Tetragonal MnTi2C2 from first principles

The starting structure is that of Nb2OsB2 (P4/mnc), with Os replaced by Mn, Nb replaced by Ti, and B replaced by C.

Method
VASP relaxed the atoms and the lattice in PBE, with PBE PAW potentials (C, Ti_pv, Mn_pv), a 520 eV cutoff, Gaussian smearing of 0.1 eV and 5×5×4 k-points along the computed cell's own vectors. The spins are collinear and spin–orbit coupling is left out, so no moment has an orbital part. An atom's moment is the part within a sphere round it, so the atoms' moments needn't add up to the cell's. In a test, a search of spin orders like the one below ended with antiparallel spins for three in four known antiferromagnets, and with parallel ones for seven in eight ferromagnets.

Computing times, on virtual CPUs of a shared server
Method | k-points | Work | Runs | Total CPU time
PBE (VASP) | 5×5×4 | 1 cell of 20 atoms, relaxed | 7 | 1.8 h
A total includes any relaxation, mostly from another method's geometry, and further runs for band edges, spin states, other properties or references, whose cells and meshes can differ.

The PBE formation energy is against the pure elements, each relaxed by the same method, and has no fitted corrections. In a test on known compounds, such values lay typically 0.05 eV per atom from measured enthalpies, and over 0.18 in one case of ten. It doesn't show whether the crystal is stable against other compounds.

Results
Net spin moment of the 20-atom cell: PBE gives 0.00 μB
Formation energy: PBE gives −0.498 eV/atom
Volume: PBE gives 9.53 Å³ per atom

In PBE the state given has antiparallel spins that cancel, and no gap or one of under 0.1 eV. Its spins started with sizes of 4 μB on Mn. The crystal was first relaxed from a start with parallel spins, and two other patterns of signs were then tried at that geometry. The lower lay 2 meV per atom of Mn below the first state, so it was relaxed in its turn and is the one given. The first had parallel spins, with a net moment of 0.65 μB for this cell. So small a difference leaves the true order open. The relaxation kept the symmetry of the atoms and their starting spins. Any distortions of under 0.02 Å were then averaged out. The crystal started in the space group P4/mnc and ended in P4/mbm. That change may belong to this one state at 0 K, and need not be seen in a sample.

Structure
The crystal is tetragonal (P4/mbm). Its 20-atom cell in extended XYZ format, in Å:
20
Lattice="5.4679 0 0 0 5.4679 0 0 0 6.3728" pbc="T T T"
C 2.146 4.88 1.593
C 3.322 0.588 1.593
C 0.588 2.146 4.78
C 4.88 3.322 4.78
C 4.88 3.322 1.593
C 0.588 2.146 1.593
C 2.146 4.88 4.78
C 3.322 0.588 4.78
Ti 3.719 4.483 3.186
Ti 1.749 0.985 3.186
Ti 4.483 1.749 0
Ti 0.985 3.719 0
Ti 4.483 1.749 3.186
Ti 0.985 3.719 3.186
Ti 1.749 0.985 0
Ti 3.719 4.483 0
Mn 2.734 2.734 1.593
Mn 0 0 4.78
Mn 2.734 2.734 4.78
Mn 0 0 1.593

Spin moments in μB, in the same order of atoms:
PBE: 0.00 0.00 0.00 0.00 0.00 0.00 0.00 0.00 0.00 0.00 0.00 0.00 0.00 0.00 0.00 0.00 0.26 −0.26 0.26 −0.26